Relaxed structures: AlGa3Te3Se

In AlGa3Te3Se, a fraction x of the Te atoms was replaced by S. Every composition used one cell of 16 atoms with 6 of these sites, and the atoms and the lattice relaxed.

AlGa3S3Se (Cm), relaxed in rev-vdW-DF2 (VASP):
{"group": "Cm", "cell": {"a": 6.306, "b": 3.644, "c": 15.731, "beta": 90.0}, "sites": [["Al", "2a", 0, 0, 0.675], ["Ga", "2a", 0.3333, 0, 0.3252], ["Ga", "2a", 0.3333, 0, 0.1692], ["Ga", "2a", 0.4999, 0.5, 0.8342], ["S", "2a", 0.3333, 0, 0.9033], ["S", "2a", 0.4999, 0.5, 0.1014], ["S", "2a", 0.4999, 0.5, 0.3939], ["Se", "2a", 0.3335, 0, 0.5979]]}
